Relaxed structures: Cs2BaSn2Te4

In Cs2BaSn2Te4, every Cs atom was replaced by Rb or Tl. Each began in the structure of Cs2BaSn2Te4, and the atoms and the lattice relaxed within its symmetry.

Cs2BaSn2Te4 (C2/m), relaxed in MS1 (VASP):
{"group": "C2/m", "cell": {"a": 19.712, "b": 4.582, "c": 9.865, "beta": 117.46}, "sites": [["Ba", "2a", 0, 0, 0], ["Cs", "4i", 0.1195, 0, 0.5455], ["Sn", "4i", 0.2012, 0.5, 0.0426], ["Te", "4i", 0.0504, 0.5, 0.7915], ["Te", "4i", 0.1947, 0, 0.2379]]}

Cs2BaSn2Te4 (C2/m), relaxed in r2SCAN+SOC (our DFT code):
{"group": "C2/m", "cell": {"a": 19.657, "b": 4.572, "c": 9.796, "beta": 118.1}, "sites": [["Ba", "2a", 0, 0, 0], ["Cs", "4i", 0.1175, 0, 0.5446], ["Sn", "4i", 0.2015, 0.5, 0.048], ["Te", "4i", 0.0498, 0.5, 0.7907], ["Te", "4i", 0.1956, 0, 0.2456]]}

Cs2BaSn2Te4 (C2/m), relaxed in optB88-vdW (CP2K):
{"group": "C2/m", "cell": {"a": 19.816, "b": 4.613, "c": 9.696, "beta": 118.44}, "sites": [["Ba", "2a", 0, 0, 0], ["Cs", "4i", 0.1166, 0, 0.5496], ["Sn", "4i", 0.1986, 0.5, 0.0489], ["Te", "4i", 0.0439, 0.5, 0.7822], ["Te", "4i", 0.196, 0, 0.257]]}

Rb2BaSn2Te4 (C2/m), relaxed in PBEsol (our DFT code):
{"group": "C2/m", "cell": {"a": 18.989, "b": 4.468, "c": 9.312, "beta": 118.48}, "sites": [["Ba", "2a", 0, 0, 0], ["Rb", "4i", 0.1159, 0, 0.5447], ["Sn", "4i", 0.204, 0.5, 0.0513], ["Te", "4i", 0.0477, 0.5, 0.7772], ["Te", "4i", 0.2004, 0, 0.2629]]}

Rb2BaSn2Te4 (C2/m), relaxed in r2SCAN (our DFT code):
{"group": "C2/m", "cell": {"a": 19.335, "b": 4.538, "c": 9.492, "beta": 118.62}, "sites": [["Ba", "2a", 0, 0, 0], ["Rb", "4i", 0.1164, 0, 0.5446], ["Sn", "4i", 0.2033, 0.5, 0.0517], ["Te", "4i", 0.0489, 0.5, 0.7808], ["Te", "4i", 0.1994, 0, 0.2587]]}

Rb2BaSn2Te4 (C2/m), relaxed in MS1 (VASP):
{"group": "C2/m", "cell": {"a": 19.397, "b": 4.547, "c": 9.554, "beta": 117.96}, "sites": [["Ba", "2a", 0, 0, 0], ["Rb", "4i", 0.1185, 0, 0.5463], ["Sn", "4i", 0.2022, 0.5, 0.0454], ["Te", "4i", 0.0488, 0.5, 0.7808], ["Te", "4i", 0.1981, 0, 0.251]]}

Rb2BaSn2Te4 (C2/m), relaxed in r2SCAN+SOC (our DFT code):
{"group": "C2/m", "cell": {"a": 19.32, "b": 4.54, "c": 9.492, "beta": 118.57}, "sites": [["Ba", "2a", 0, 0, 0], ["Rb", "4i", 0.1166, 0, 0.545], ["Sn", "4i", 0.2032, 0.5, 0.0516], ["Te", "4i", 0.0488, 0.5, 0.7806], ["Te", "4i", 0.1994, 0, 0.2589]]}

Tl2BaSn2Te4 (C2/m), relaxed in PBEsol (our DFT code):
{"group": "C2/m", "cell": {"a": 17.885, "b": 4.424, "c": 8.781, "beta": 116.67}, "sites": [["Ba", "2a", 0, 0, 0], ["Sn", "4i", 0.212, 0.5, 0.3505], ["Te", "4i", 0.0473, 0.5, 0.3326], ["Te", "4i", 0.21, 0, 0.122], ["Tl", "4i", 0.1076, 0, 0.6725]]}

Tl2BaSn2Te4 (C2/m), relaxed in MS1 (VASP):
{"group": "C2/m", "cell": {"a": 18.457, "b": 4.484, "c": 8.94, "beta": 116.77}, "sites": [["Ba", "2a", 0, 0, 0], ["Sn", "4i", 0.2112, 0.5, 0.3528], ["Te", "4i", 0.0511, 0.5, 0.334], ["Te", "4i", 0.2064, 0, 0.127], ["Tl", "4i", 0.1114, 0, 0.6662]]}

Tl2BaSn2Te4 (C2/m), relaxed in r2SCAN+SOC (our DFT code):
{"group": "C2/m", "cell": {"a": 18.554, "b": 4.484, "c": 8.986, "beta": 117.1}, "sites": [["Ba", "2a", 0, 0, 0], ["Sn", "4i", 0.2099, 0.5, 0.3492], ["Te", "4i", 0.0507, 0.5, 0.3319], ["Te", "4i", 0.2048, 0, 0.125], ["Tl", "4i", 0.1097, 0, 0.6654]]}

Tl2BaSn2Te4 (C2/m), relaxed in optB88-vdW (CP2K):
{"group": "C2/m", "cell": {"a": 18.553, "b": 4.543, "c": 9.062, "beta": 117.21}, "sites": [["Ba", "2a", 0, 0, 0], ["Sn", "4i", 0.2075, 0.5, 0.3446], ["Te", "4i", 0.0438, 0.5, 0.3255], ["Te", "4i", 0.206, 0, 0.1198], ["Tl", "4i", 0.1075, 0, 0.6748]]}

Rb2BaSn2Te4 (C2/m), held on the lattice of Cs2BaSn2Te4, relaxed in HSE06 (our DFT code):
{"group": "C2/m", "cell": {"a": 19.72, "b": 4.572, "c": 9.783, "beta": 117.77}, "sites": [["Ba", "2a", 0, 0, 0], ["Rb", "4i", 0.1214, 0, 0.5516], ["Sn", "4i", 0.2002, 0.5, 0.047], ["Te", "4i", 0.0505, 0.5, 0.7885], ["Te", "4i", 0.1948, 0, 0.2444]]}

Rb2BaSn2Te4 (C2/m), held on the lattice of Cs2BaSn2Te4, relaxed in PBEsol (our DFT code):
{"group": "C2/m", "cell": {"a": 19.243, "b": 4.494, "c": 9.597, "beta": 118.06}, "sites": [["Ba", "2a", 0, 0, 0], ["Rb", "4i", 0.1187, 0, 0.5474], ["Sn", "4i", 0.2026, 0.5, 0.0478], ["Te", "4i", 0.0488, 0.5, 0.7826], ["Te", "4i", 0.1978, 0, 0.2525]]}

Rb2BaSn2Te4 (C2/m), held on the lattice of Cs2BaSn2Te4, relaxed in r2SCAN (our DFT code):
{"group": "C2/m", "cell": {"a": 19.667, "b": 4.57, "c": 9.794, "beta": 118.11}, "sites": [["Ba", "2a", 0, 0, 0], ["Rb", "4i", 0.12, 0, 0.5491], ["Sn", "4i", 0.2014, 0.5, 0.0483], ["Te", "4i", 0.0502, 0.5, 0.7869], ["Te", "4i", 0.1964, 0, 0.2485]]}

Rb2BaSn2Te4 (C2/m), held on the lattice of Cs2BaSn2Te4, relaxed in MS1 (VASP):
{"group": "C2/m", "cell": {"a": 19.713, "b": 4.582, "c": 9.867, "beta": 117.47}, "sites": [["Ba", "2a", 0, 0, 0], ["Rb", "4i", 0.122, 0, 0.5513], ["Sn", "4i", 0.2009, 0.5, 0.0428], ["Te", "4i", 0.0505, 0.5, 0.7876], ["Te", "4i", 0.1955, 0, 0.2413]]}

Rb2BaSn2Te4 (C2/m), held on the lattice of Cs2BaSn2Te4, relaxed in r2SCAN+SOC (our DFT code):
{"group": "C2/m", "cell": {"a": 19.656, "b": 4.573, "c": 9.795, "beta": 118.09}, "sites": [["Ba", "2a", 0, 0, 0], ["Rb", "4i", 0.1201, 0, 0.5494], ["Sn", "4i", 0.2013, 0.5, 0.0484], ["Te", "4i", 0.05, 0.5, 0.7867], ["Te", "4i", 0.1964, 0, 0.2488]]}
